Monoclinic Cs2SrSn2Se4 from first principles

The starting structure is a calculated one from the Alexandria database (agm004559101).

HSE06: hybrid DFT (our DFT code), gave the structure
r2SCAN: meta-GGA DFT (our DFT code), relaxed for itself
PET-MAD-S 1.6: machine-learned potential, relaxed for itself

Computing times, on virtual CPUs of a shared AMD EPYC server
Method | k-points | One run
HSE06 (our DFT code) | 6×3×6 | 59 s on 6 CPUs
HSE06 (VASP) | 4×2×4 | not given
r2SCAN (our DFT code) | 6×3×6 | 1.7 min on 1 CPU
r2SCAN+D3(BJ)-ATM (our DFT code) | 6×3×6 | 55 s on 1 CPU
HISS (our DFT code) | 4×2×4 | 75 s on 2 CPUs
PET-MAD-S 1.6 | n/a | under 1 s on 1 CPU
One run is the wall time to compute the 9-atom cell from scratch, at fixed geometry with those k-points, plus any analysis of its bands, orbitals and charges, which differs between methods. Semilocal runs correct the energies, forces and stresses of HSE06 (VASP) and HISS (our DFT code) for a coarse k-mesh, and a single run's time leaves them out.

Property | Method and value
Band gap (eV) | HSE06 gives 1.22, r2SCAN gives 1.02
Formation energy (eV/atom) | HSE06 gives −1.176, r2SCAN gives −1.260, PET-MAD-S 1.6 gives −1.259
Volume per atom (Å³) | HSE06 gives 35.88, r2SCAN gives 35.52, PET-MAD-S 1.6 gives 35.46
Bulk modulus (GPa) | PET-MAD-S 1.6 gives 20
Harmonic-mean electron mass (m_e) | r2SCAN gives 0.362

In HSE06 the gap is indirect. Local-orbital PBEsol in the program GPAW disagrees on the band gap, giving 0.69 eV. PBEsol+D3 in the program GPAW disagrees on the band gap, giving 0.70 eV.

At 0 K, PBEsol in our DFT code finds no imaginary vibration at the zone centre.

The crystal is monoclinic (C2/m). Its primitive cell in POSCAR format:
Cs2SrSn2Se4
1.0
0 4.2904 0
-4.2 0 8.1334
9.2613 -2.1452 -0.0147
Se Sr Sn Cs
4 1 2 2
Direct
0.1843 0.2329 0.3686
0.8157 0.7671 0.6314
0.4556 0.1975 0.9111
0.5444 0.8025 0.0889
0 0 0
0.3071 0.9541 0.6141
0.6929 0.0459 0.3859
0.1198 0.5467 0.2396
0.8802 0.4533 0.7604